Relaxed structures: MnPd5Si

Biaxial strain was applied to MnPd5Si in the (001) plane. Positive strain is tensile. Indices refer to the conventional cell of the ordered crystal (P4/mmm). The atoms and the rest of the lattice relaxed, so that the only stress is the imposed one.

MnPd5Si (P4/mmm), spin-polarized, relaxed in LDA (GPAW):
{"group": "P4/mmm", "cell": {"a": 3.852, "c": 6.691}, "sites": [["Mn", "1a", 0, 0, 0], ["Pd", "1c", 0.5, 0.5, 0], ["Pd", "4i", 0, 0.5, 0.2871], ["Si", "1d", 0.5, 0.5, 0.5]]}

MnPd5Si (P4/mmm), spin-polarized, relaxed in TPSS (VASP):
{"group": "P4/mmm", "cell": {"a": 3.925, "c": 6.784}, "sites": [["Mn", "1a", 0, 0, 0], ["Pd", "1c", 0.5, 0.5, 0], ["Pd", "4i", 0, 0.5, 0.2896], ["Si", "1d", 0.5, 0.5, 0.5]]}

MnPd5Si (P4/mmm), +1.2% biaxial strain in the (001) plane, spin-polarized, relaxed in PBEsol (VASP):
{"group": "P4/mmm", "cell": {"a": 3.938, "c": 6.665}, "sites": [["Mn", "1a", 0, 0, 0], ["Pd", "1c", 0.5, 0.5, 0], ["Pd", "4i", 0, 0.5, 0.288], ["Si", "1d", 0.5, 0.5, 0.5]]}

MnPd5Si (P4/mmm), +1.2% biaxial strain in the (001) plane, spin-polarized, relaxed in TPSS (VASP):
{"group": "P4/mmm", "cell": {"a": 3.972, "c": 6.7}, "sites": [["Mn", "1a", 0, 0, 0], ["Pd", "1c", 0.5, 0.5, 0], ["Pd", "4i", 0, 0.5, 0.289], ["Si", "1d", 0.5, 0.5, 0.5]]}

MnPd5Si (P4/mmm), +2.4% biaxial strain in the (001) plane, spin-polarized, relaxed in PBEsol (VASP):
{"group": "P4/mmm", "cell": {"a": 3.985, "c": 6.575}, "sites": [["Mn", "1a", 0, 0, 0], ["Pd", "1c", 0.5, 0.5, 0], ["Pd", "4i", 0, 0.5, 0.2873], ["Si", "1d", 0.5, 0.5, 0.5]]}

MnPd5Si (P4/mmm), +2.4% biaxial strain in the (001) plane, spin-polarized, relaxed in TPSS (VASP):
{"group": "P4/mmm", "cell": {"a": 4.019, "c": 6.609}, "sites": [["Mn", "1a", 0, 0, 0], ["Pd", "1c", 0.5, 0.5, 0], ["Pd", "4i", 0, 0.5, 0.2881], ["Si", "1d", 0.5, 0.5, 0.5]]}

MnPd5Si (P4/mmm), +3.6% biaxial strain in the (001) plane, spin-polarized, relaxed in PBEsol (VASP):
{"group": "P4/mmm", "cell": {"a": 4.032, "c": 6.485}, "sites": [["Mn", "1a", 0, 0, 0], ["Pd", "1c", 0.5, 0.5, 0], ["Pd", "4i", 0, 0.5, 0.2863], ["Si", "1d", 0.5, 0.5, 0.5]]}

MnPd5Si (P4/mmm), +3.6% biaxial strain in the (001) plane, spin-polarized, relaxed in LDA (GPAW):
{"group": "P4/mmm", "cell": {"a": 3.991, "c": 6.428}, "sites": [["Mn", "1a", 0, 0, 0], ["Pd", "1c", 0.5, 0.5, 0], ["Pd", "4i", 0, 0.5, 0.285], ["Si", "1d", 0.5, 0.5, 0.5]]}

MnPd5Si (P4/mmm), +3.6% biaxial strain in the (001) plane, spin-polarized, relaxed in TPSS (VASP):
{"group": "P4/mmm", "cell": {"a": 4.066, "c": 6.52}, "sites": [["Mn", "1a", 0, 0, 0], ["Pd", "1c", 0.5, 0.5, 0], ["Pd", "4i", 0, 0.5, 0.287], ["Si", "1d", 0.5, 0.5, 0.5]]}

MnPd5Si (P4/mmm), +3.6% biaxial strain in the (001) plane, other dimensions held, spin-polarized, relaxed in PBEsol (VASP):
{"group": "P4/mmm", "cell": {"a": 4.032, "c": 6.749}, "sites": [["Mn", "1a", 0, 0, 0], ["Pd", "1c", 0.5, 0.5, 0], ["Pd", "4i", 0, 0.5, 0.2887], ["Si", "1d", 0.5, 0.5, 0.5]]}

MnPd5Si (P4/mmm), +3.6% biaxial strain in the (001) plane, other dimensions held, spin-polarized, relaxed in TPSS (VASP):
{"group": "P4/mmm", "cell": {"a": 4.066, "c": 6.784}, "sites": [["Mn", "1a", 0, 0, 0], ["Pd", "1c", 0.5, 0.5, 0], ["Pd", "4i", 0, 0.5, 0.2897], ["Si", "1d", 0.5, 0.5, 0.5]]}
